Relaxed structures: Au5Ag4Sb

Hydrostatic pressure was applied to Au5Ag4Sb. The atoms and the lattice relaxed at each pressure.

Au5Ag4Sb (P3m1), unstable to distortion according to a learned potential, relaxed in SOGGA (VASP):
{"group": "P3m1", "cell": {"a": 4.486, "c": 11.186}, "sites": [["Ag", "1b", "1/3", "2/3", 0.3186], ["Ag", "1b", "1/3", "2/3", 0.8281], ["Ag", "1c", "2/3", "1/3", 0.1734], ["Ag", "1c", "2/3", "1/3", 0.6856], ["Au", "1a", 0, 0, 0.0038], ["Au", "1a", 0, 0, 0.493], ["Au", "1b", "1/3", "2/3", 0.0769], ["Au", "1c", "2/3", "1/3", 0.4127], ["Au", "1c", "2/3", "1/3", 0.9264], ["Sb", "1b", "1/3", "2/3", 0.5814]]}

Au5Ag4Sb (P3m1), unstable to distortion according to a learned potential, relaxed in HSE06 (our DFT code):
{"group": "P3m1", "cell": {"a": 4.584, "c": 11.412}, "sites": [["Ag", "1b", "1/3", "2/3", 0.3167], ["Ag", "1b", "1/3", "2/3", 0.8248], ["Ag", "1c", "2/3", "1/3", 0.1753], ["Ag", "1c", "2/3", "1/3", 0.6873], ["Au", "1a", 0, 0, 0.0042], ["Au", "1a", 0, 0, 0.4982], ["Au", "1b", "1/3", "2/3", 0.0731], ["Au", "1c", "2/3", "1/3", 0.4154], ["Au", "1c", "2/3", "1/3", 0.9287], ["Sb", "1b", "1/3", "2/3", 0.5762]]}

Au5Ag4Sb (P3m1), at 4 GPa, relaxed in r2SCAN (our DFT code):
{"group": "P3m1", "cell": {"a": 4.493, "c": 11.297}, "sites": [["Ag", "1b", "1/3", "2/3", 0.3174], ["Ag", "1b", "1/3", "2/3", 0.8277], ["Ag", "1c", "2/3", "1/3", 0.1728], ["Ag", "1c", "2/3", "1/3", 0.6874], ["Au", "1a", 0, 0, 0.0039], ["Au", "1a", 0, 0, 0.4957], ["Au", "1b", "1/3", "2/3", 0.0779], ["Au", "1c", "2/3", "1/3", 0.4094], ["Au", "1c", "2/3", "1/3", 0.9253], ["Sb", "1b", "1/3", "2/3", 0.5826]]}

Au5Ag4Sb (P3m1), at 4 GPa, relaxed in PBEsol (our DFT code):
{"group": "P3m1", "cell": {"a": 4.459, "c": 11.131}, "sites": [["Ag", "1b", "1/3", "2/3", 0.3189], ["Ag", "1b", "1/3", "2/3", 0.8282], ["Ag", "1c", "2/3", "1/3", 0.173], ["Ag", "1c", "2/3", "1/3", 0.6849], ["Au", "1a", 0, 0, 0.0035], ["Au", "1a", 0, 0, 0.4937], ["Au", "1b", "1/3", "2/3", 0.0783], ["Au", "1c", "2/3", "1/3", 0.4115], ["Au", "1c", "2/3", "1/3", 0.9249], ["Sb", "1b", "1/3", "2/3", 0.5831]]}

Au5Ag4Sb (P3m1), at 4 GPa, relaxed in SOGGA (VASP):
{"group": "P3m1", "cell": {"a": 4.441, "c": 11.055}, "sites": [["Ag", "1b", "1/3", "2/3", 0.3191], ["Ag", "1b", "1/3", "2/3", 0.8277], ["Ag", "1c", "2/3", "1/3", 0.1735], ["Ag", "1c", "2/3", "1/3", 0.6845], ["Au", "1a", 0, 0, 0.0034], ["Au", "1a", 0, 0, 0.4939], ["Au", "1b", "1/3", "2/3", 0.0777], ["Au", "1c", "2/3", "1/3", 0.4128], ["Au", "1c", "2/3", "1/3", 0.9253], ["Sb", "1b", "1/3", "2/3", 0.5822]]}

Au5Ag4Sb (P3m1), at 4 GPa, relaxed in HSE06 (our DFT code):
{"group": "P3m1", "cell": {"a": 4.525, "c": 11.24}, "sites": [["Ag", "1b", "1/3", "2/3", 0.3175], ["Ag", "1b", "1/3", "2/3", 0.8247], ["Ag", "1c", "2/3", "1/3", 0.1752], ["Ag", "1c", "2/3", "1/3", 0.6856], ["Au", "1a", 0, 0, 0.0035], ["Au", "1a", 0, 0, 0.4985], ["Au", "1b", "1/3", "2/3", 0.0745], ["Au", "1c", "2/3", "1/3", 0.4154], ["Au", "1c", "2/3", "1/3", 0.9271], ["Sb", "1b", "1/3", "2/3", 0.5778]]}

Au5Ag4Sb (P3m1), at 8 GPa, relaxed in r2SCAN (our DFT code):
{"group": "P3m1", "cell": {"a": 4.451, "c": 11.159}, "sites": [["Ag", "1b", "1/3", "2/3", 0.318], ["Ag", "1b", "1/3", "2/3", 0.8272], ["Ag", "1c", "2/3", "1/3", 0.1732], ["Ag", "1c", "2/3", "1/3", 0.6859], ["Au", "1a", 0, 0, 0.0035], ["Au", "1a", 0, 0, 0.496], ["Au", "1b", "1/3", "2/3", 0.0785], ["Au", "1c", "2/3", "1/3", 0.4103], ["Au", "1c", "2/3", "1/3", 0.9244], ["Sb", "1b", "1/3", "2/3", 0.583]]}

Au5Ag4Sb (P3m1), at 8 GPa, relaxed in PBEsol (our DFT code):
{"group": "P3m1", "cell": {"a": 4.418, "c": 11.017}, "sites": [["Ag", "1b", "1/3", "2/3", 0.3193], ["Ag", "1b", "1/3", "2/3", 0.8277], ["Ag", "1c", "2/3", "1/3", 0.1732], ["Ag", "1c", "2/3", "1/3", 0.684], ["Au", "1a", 0, 0, 0.0031], ["Au", "1a", 0, 0, 0.4944], ["Au", "1b", "1/3", "2/3", 0.0788], ["Au", "1c", "2/3", "1/3", 0.4119], ["Au", "1c", "2/3", "1/3", 0.9241], ["Sb", "1b", "1/3", "2/3", 0.5835]]}

Au5Ag4Sb (P3m1), at 8 GPa, relaxed in SOGGA (VASP):
{"group": "P3m1", "cell": {"a": 4.401, "c": 10.951}, "sites": [["Ag", "1b", "1/3", "2/3", 0.3193], ["Ag", "1b", "1/3", "2/3", 0.8272], ["Ag", "1c", "2/3", "1/3", 0.1737], ["Ag", "1c", "2/3", "1/3", 0.6837], ["Au", "1a", 0, 0, 0.0028], ["Au", "1a", 0, 0, 0.4946], ["Au", "1b", "1/3", "2/3", 0.0783], ["Au", "1c", "2/3", "1/3", 0.413], ["Au", "1c", "2/3", "1/3", 0.9245], ["Sb", "1b", "1/3", "2/3", 0.5828]]}

Au5Ag4Sb (P3m1), at 8 GPa, relaxed in HSE06 (our DFT code):
{"group": "P3m1", "cell": {"a": 4.476, "c": 11.106}, "sites": [["Ag", "1b", "1/3", "2/3", 0.318], ["Ag", "1b", "1/3", "2/3", 0.8246], ["Ag", "1c", "2/3", "1/3", 0.1752], ["Ag", "1c", "2/3", "1/3", 0.6845], ["Au", "1a", 0, 0, 0.0029], ["Au", "1a", 0, 0, 0.4986], ["Au", "1b", "1/3", "2/3", 0.0755], ["Au", "1c", "2/3", "1/3", 0.4154], ["Au", "1c", "2/3", "1/3", 0.9261], ["Sb", "1b", "1/3", "2/3", 0.5789]]}

Au5Ag4Sb (P3m1), at 16 GPa, relaxed in r2SCAN (our DFT code):
{"group": "P3m1", "cell": {"a": 4.382, "c": 10.946}, "sites": [["Ag", "1b", "1/3", "2/3", 0.3188], ["Ag", "1b", "1/3", "2/3", 0.8265], ["Ag", "1c", "2/3", "1/3", 0.1737], ["Ag", "1c", "2/3", "1/3", 0.6841], ["Au", "1a", 0, 0, 0.0028], ["Au", "1a", 0, 0, 0.4967], ["Au", "1b", "1/3", "2/3", 0.0793], ["Au", "1c", "2/3", "1/3", 0.4114], ["Au", "1c", "2/3", "1/3", 0.9232], ["Sb", "1b", "1/3", "2/3", 0.5834]]}

Au5Ag4Sb (P3m1), at 16 GPa, relaxed in PBEsol (our DFT code):
{"group": "P3m1", "cell": {"a": 4.353, "c": 10.833}, "sites": [["Ag", "1b", "1/3", "2/3", 0.3198], ["Ag", "1b", "1/3", "2/3", 0.8269], ["Ag", "1c", "2/3", "1/3", 0.1737], ["Ag", "1c", "2/3", "1/3", 0.6827], ["Au", "1a", 0, 0, 0.0024], ["Au", "1a", 0, 0, 0.4956], ["Au", "1b", "1/3", "2/3", 0.0796], ["Au", "1c", "2/3", "1/3", 0.4124], ["Au", "1c", "2/3", "1/3", 0.923], ["Sb", "1b", "1/3", "2/3", 0.584]]}

Au5Ag4Sb (P3m1), at 16 GPa, relaxed in SOGGA (VASP):
{"group": "P3m1", "cell": {"a": 4.338, "c": 10.776}, "sites": [["Ag", "1b", "1/3", "2/3", 0.3198], ["Ag", "1b", "1/3", "2/3", 0.8266], ["Ag", "1c", "2/3", "1/3", 0.1739], ["Ag", "1c", "2/3", "1/3", 0.6825], ["Au", "1a", 0, 0, 0.0023], ["Au", "1a", 0, 0, 0.4958], ["Au", "1b", "1/3", "2/3", 0.0791], ["Au", "1c", "2/3", "1/3", 0.4132], ["Au", "1c", "2/3", "1/3", 0.9233], ["Sb", "1b", "1/3", "2/3", 0.5834]]}

Au5Ag4Sb (P3m1), at 16 GPa, relaxed in HSE06 (our DFT code):
{"group": "P3m1", "cell": {"a": 4.4, "c": 10.894}, "sites": [["Ag", "1b", "1/3", "2/3", 0.3189], ["Ag", "1b", "1/3", "2/3", 0.8245], ["Ag", "1c", "2/3", "1/3", 0.1752], ["Ag", "1c", "2/3", "1/3", 0.683], ["Au", "1a", 0, 0, 0.0025], ["Au", "1a", 0, 0, 0.4989], ["Au", "1b", "1/3", "2/3", 0.0769], ["Au", "1c", "2/3", "1/3", 0.4155], ["Au", "1c", "2/3", "1/3", 0.9246], ["Sb", "1b", "1/3", "2/3", 0.5802]]}
